Relaxed structures: NiIBr

Biaxial strain was applied to a sheet of NiIBr in its plane. Positive strain is tensile. Only the atoms relaxed in the strained cells.

A sheet of NiIBr, +1% biaxial strain in its plane, spin-polarized, relaxed in PBEsol (VASP):
3
Lattice="3.7871 0 0 -1.8936 3.2798 0 0 0 15.9152" pbc="T T F"
Br 0 2.187 6.545
Ni 0 0 7.874
I 1.894 1.093 9.375

A sheet of NiIBr, +2% biaxial strain in its plane, spin-polarized, relaxed in PBEsol (VASP):
3
Lattice="3.8246 0 0 -1.9123 3.3122 0 0 0 15.9152" pbc="T T F"
Br 0 2.208 6.558
Ni 0 0 7.877
I 1.912 1.104 9.359

A sheet of NiIBr, +4% biaxial strain in its plane, spin-polarized, relaxed in PBEsol (VASP):
3
Lattice="3.8996 0 0 -1.9498 3.3772 0 0 0 15.9152" pbc="T T F"
Br 0 2.251 6.582
Ni 0 0 7.881
I 1.95 1.126 9.33
